Relaxed structures: In2Te

The outermost plane of In on both faces of a (100) film of In2Te was replaced by Ag, Au or Tl. The film has 24 atoms in its cell. They relaxed, at the in-plane lattice that an earlier step gave it.

A (100) film of In2Te, about 9 Å thick, relaxed in PBEsol:
24
Lattice="6.2767 0 0 0 12.9467 0 0 0 19.5206" pbc="T T F"
Te 1.569 1.702 6.392
Te 4.708 11.244 6.392
In 4.708 1.476 6.6
In 1.569 11.471 6.6
In 1.569 6.428 6.704
In 4.708 6.518 6.704
In 1.569 3.953 8.371
In 4.708 8.994 8.371
Te 4.708 4.085 8.502
Te 1.569 8.862 8.502
In 1.569 0.116 9.141
In 4.708 12.831 9.141
In 4.708 6.357 10.379
In 1.569 6.589 10.379
Te 1.569 2.389 11.018
Te 4.708 10.558 11.018
In 4.708 2.52 11.149
In 1.569 10.426 11.149
In 4.708 0.045 12.817
In 1.569 12.902 12.817
In 1.569 4.997 12.921
In 4.708 7.949 12.921
Te 4.708 4.771 13.129
Te 1.569 8.176 13.129

A (100) film of In2Te, about 9 Å thick, with Ag for the outermost In, relaxed in PBEsol:
24
Lattice="6.2767 0 0 0 12.9467 0 0 0 19.7393" pbc="T T F"
Te 1.569 1.5 6.529
Te 4.708 11.446 6.529
Ag 4.708 1.408 6.873
Ag 1.569 11.539 6.873
Ag 4.708 6.31 7.833
Ag 1.569 6.637 7.833
In 1.569 3.943 8.203
In 4.708 9.004 8.203
Te 4.708 3.622 8.6
Te 1.569 9.324 8.6
In 1.569 0.234 9.157
In 4.708 12.712 9.157
In 4.708 6.239 10.582
In 1.569 6.708 10.582
Te 1.569 2.851 11.14
Te 4.708 10.096 11.14
In 4.708 2.53 11.536
In 1.569 10.416 11.536
Ag 1.569 0.163 11.906
Ag 4.708 12.783 11.906
Ag 1.569 5.066 12.867
Ag 4.708 7.881 12.867
Te 4.708 4.973 13.21
Te 1.569 7.974 13.21

A (100) film of In2Te, about 9 Å thick, with Au for the outermost In, relaxed in PBEsol:
24
Lattice="6.2767 0 0 0 12.9467 0 0 0 19.7393" pbc="T T F"
Te 1.569 1.376 6.496
Te 4.708 11.571 6.496
Au 4.708 1.383 6.835
Au 1.569 11.564 6.835
Au 4.708 6.377 7.871
Au 1.569 6.57 7.871
In 1.569 3.887 8.297
In 4.708 9.059 8.297
Te 4.708 3.615 8.385
Te 1.569 9.332 8.385
In 1.569 0.083 9.174
In 4.708 12.863 9.174
In 4.708 6.39 10.565
In 1.569 6.557 10.565
In 4.708 2.586 11.442
Te 1.569 2.859 11.354
Te 4.708 10.088 11.354
In 1.569 10.361 11.442
Au 1.569 0.097 11.868
Au 4.708 12.85 11.868
Au 1.569 5.09 12.904
Au 4.708 7.856 12.904
Te 4.708 5.098 13.243
Te 1.569 7.849 13.243

A (100) film of In2Te, about 9 Å thick, with Tl for the outermost In, relaxed in PBEsol:
24
Lattice="6.2767 0 0 0 12.9467 0 0 0 19.7393" pbc="T T F"
Tl 4.708 1.716 5.875
Tl 1.569 11.231 5.875
Te 1.569 1.344 6.862
Tl 1.569 6.326 6.931
Tl 4.708 6.621 6.931
Te 4.708 11.602 6.862
Te 4.708 3.859 8.424
Te 1.569 9.088 8.424
In 1.569 3.734 8.574
In 4.708 9.213 8.574
In 1.569 0.085 9.485
In 4.708 12.862 9.485
In 4.708 6.388 10.254
In 1.569 6.558 10.254
In 4.708 2.74 11.165
In 1.569 10.207 11.165
Te 1.569 2.615 11.315
Te 4.708 10.332 11.315
Tl 4.708 0.148 12.808
Tl 1.569 12.799 12.808
Te 4.708 5.129 12.878
Te 1.569 7.818 12.878
Tl 1.569 4.758 13.864
Tl 4.708 8.189 13.864
